Relaxed structures: Y4N3

Films of Y4N3 with (100) faces were cut to different thicknesses. Each has the bulk's composition, and bare surfaces. The in-plane lattice was held at the bulk's, and all atoms relaxed.

Y4N3 (I4/mmm), relaxed in PBEsol:
{"group": "I4/mmm", "cell": {"a": 4.872, "c": 9.737}, "sites": [["N", "2a", 0, 0, 0], ["N", "4d", 0, 0.5, 0.25], ["Y", "4c", 0, 0.5, 0], ["Y", "4e", 0, 0, 0.2397]]}

The (100) surface of Y4N3 (I4/mmm), 4.9 Å film, relaxed in r2SCAN:
14
Lattice="4.9167 0 0 0 9.8335 0 0 0 15.4359" pbc="T T F"
Y 0 4.917 6.414
Y 0 0 6.461
N 0 2.481 6.63
Y 2.458 2.589 6.568
Y 2.458 7.245 6.568
N 0 7.353 6.63
N 2.458 4.917 6.691
N 0 0 8.745
N 2.458 2.436 8.806
N 2.458 7.398 8.806
Y 0 2.328 8.868
Y 0 7.505 8.868
Y 2.458 0 9.022
Y 2.458 4.917 8.975

The (100) surface of Y4N3 (I4/mmm), 4.9 Å film, relaxed in PBEsol:
14
Lattice="4.8717 0 0 0 9.7372 0 0 0 15.4359" pbc="T T F"
Y 0 4.869 6.447
Y 0 0 6.472
N 0 2.448 6.634
Y 2.436 2.56 6.577
Y 2.436 7.178 6.577
N 0 7.289 6.634
N 2.436 4.869 6.695
N 0 0 8.741
N 2.436 2.42 8.802
N 2.436 7.317 8.802
Y 0 2.309 8.859
Y 0 7.428 8.859
Y 2.436 0 8.989
Y 2.436 4.869 8.964

The (100) surface of Y4N3 (I4/mmm), 7.3 Å film, relaxed in r2SCAN:
21
Lattice="4.9167 0 0 0 9.8335 0 0 0 17.8718" pbc="T T F"
Y 0 4.917 6.359
Y 0 0 6.541
N 0 2.492 6.547
N 0 7.341 6.547
Y 2.458 2.582 6.58
N 2.458 4.917 6.562
Y 2.458 7.251 6.58
N 0 0 8.936
Y 2.458 0 8.936
Y 0 2.36 8.936
N 2.458 2.499 8.936
Y 2.458 4.917 8.936
N 2.458 7.335 8.936
Y 0 7.474 8.936
Y 0 0 11.331
N 0 2.492 11.325
Y 2.458 2.582 11.292
N 2.458 4.917 11.31
N 0 7.341 11.325
Y 2.458 7.251 11.292
Y 0 4.917 11.513

The (100) surface of Y4N3 (I4/mmm), 7.3 Å film, relaxed in PBEsol:
21
Lattice="4.8717 0 0 0 9.7372 0 0 0 17.8718" pbc="T T F"
Y 0 4.869 6.387
Y 0 0 6.585
N 0 2.462 6.563
Y 2.436 2.55 6.601
N 2.436 4.869 6.574
Y 2.436 7.187 6.601
N 0 7.275 6.563
N 0 0 8.936
Y 2.436 0 8.936
Y 0 2.35 8.936
N 2.436 2.473 8.936
Y 2.436 4.869 8.936
N 2.436 7.264 8.936
Y 0 7.387 8.936
Y 0 0 11.287
N 0 2.462 11.308
Y 2.436 2.55 11.271
N 2.436 4.869 11.298
Y 2.436 7.187 11.271
N 0 7.275 11.308
Y 0 4.869 11.484

The (100) surface of Y4N3 (I4/mmm), 12.2 Å film, relaxed in r2SCAN:
35
Lattice="4.9167 0 0 0 9.8335 0 0 0 22.7435" pbc="T T F"
Y 0 4.917 6.371
Y 0 0 6.507
N 0 2.483 6.531
N 0 7.351 6.531
Y 2.458 2.592 6.564
N 2.458 4.917 6.559
Y 2.458 7.241 6.564
N 0 0 8.846
Y 2.458 0 8.924
Y 0 2.357 8.93
N 2.458 2.471 8.862
N 2.458 7.363 8.862
Y 0 7.476 8.93
Y 2.458 4.917 8.95
Y 0 0 11.372
N 0 2.437 11.372
Y 2.458 2.557 11.372
Y 0 4.917 11.372
N 2.458 4.917 11.372
Y 2.458 7.276 11.372
N 0 7.397 11.372
Y 2.458 0 13.819
Y 0 2.357 13.813
Y 2.458 4.917 13.793
Y 0 7.476 13.813
N 0 0 13.898
N 2.458 2.471 13.882
N 2.458 7.363 13.882
Y 0 0 16.236
N 0 2.483 16.213
Y 2.458 2.592 16.18
N 2.458 4.917 16.185
Y 2.458 7.241 16.18
N 0 7.351 16.213
Y 0 4.917 16.373

The (100) surface of Y4N3 (I4/mmm), 12.2 Å film, relaxed in PBEsol:
35
Lattice="4.8717 0 0 0 9.7372 0 0 0 22.7435" pbc="T T F"
Y 0 4.869 6.418
Y 0 0 6.566
N 0 2.449 6.568
Y 2.436 2.562 6.604
N 2.436 4.869 6.595
Y 2.436 7.175 6.604
N 0 7.288 6.568
N 0 0 8.871
Y 2.436 0 8.944
N 2.436 2.447 8.883
N 2.436 7.29 8.883
Y 0 2.344 8.953
Y 2.436 4.869 8.973
Y 0 7.393 8.953
Y 0 0 11.372
N 0 2.416 11.372
Y 2.436 2.524 11.372
Y 0 4.869 11.372
N 2.436 4.869 11.372
Y 2.436 7.214 11.372
N 0 7.321 11.372
Y 2.436 0 13.8
Y 0 2.344 13.791
Y 2.436 4.869 13.77
Y 0 7.393 13.791
N 0 0 13.872
N 2.436 2.447 13.86
N 2.436 7.29 13.86
Y 2.436 2.562 16.14
N 2.436 4.869 16.149
Y 2.436 7.175 16.14
Y 0 0 16.178
N 0 2.449 16.175
N 0 7.288 16.175
Y 0 4.869 16.325
